Relaxed structures: YGaN2

In YGaN2, one Y atom in 8 was replaced by Ca, Sc or Pb. All runs used one cell of 32 atoms, in which the atoms and the lattice relaxed.

Ca substituting for Y in YGaN2 (P-4m2), 1 in 8, spin-polarized, relaxed in PBEsol (VASP):
{"group": "I-42m", "cell": {"a": 9.75, "c": 9.708}, "sites": [["Ca", "2b", 0, 0, 0.5], ["Ga", "16j", 0.0011, 0.2491, 0.2484], ["N", "8i", 0.1264, 0.1264, 0.8597], ["N", "8i", 0.1275, 0.1275, 0.35], ["N", "16j", 0.1228, 0.3737, 0.6426], ["Y", "2a", 0, 0, 0], ["Y", "4c", 0, 0.5, 0], ["Y", "8i", 0.2469, 0.2469, 0.4996]]}

Sc substituting for Y in YGaN2 (P-4m2), 1 in 8, relaxed in PBEsol (VASP):
{"group": "I-42m", "cell": {"a": 9.724, "c": 9.626}, "sites": [["Ga", "16j", 0.0017, 0.2478, 0.7486], ["N", "8i", 0.1175, 0.1175, 0.3634], ["N", "8i", 0.1263, 0.1263, 0.8582], ["N", "16j", 0.124, 0.3728, 0.1441], ["Sc", "2b", 0, 0, 0.5], ["Y", "2a", 0, 0, 0], ["Y", "4c", 0, 0.5, 0], ["Y", "8i", 0.2473, 0.2473, 0.5001]]}

Pb substituting for Y in YGaN2 (P-4m2), 1 in 8, relaxed in PBEsol (VASP):
{"group": "I-42m", "cell": {"a": 9.762, "c": 9.733}, "sites": [["Ga", "16j", 0.0035, 0.2513, 0.753], ["N", "8i", 0.1237, 0.1237, 0.3515], ["N", "8i", 0.1273, 0.1273, 0.8607], ["N", "16j", 0.1247, 0.3746, 0.1431], ["Pb", "2b", 0, 0, 0.5], ["Y", "2a", 0, 0, 0], ["Y", "4c", 0, 0.5, 0], ["Y", "8i", 0.247, 0.247, 0.5016]]}
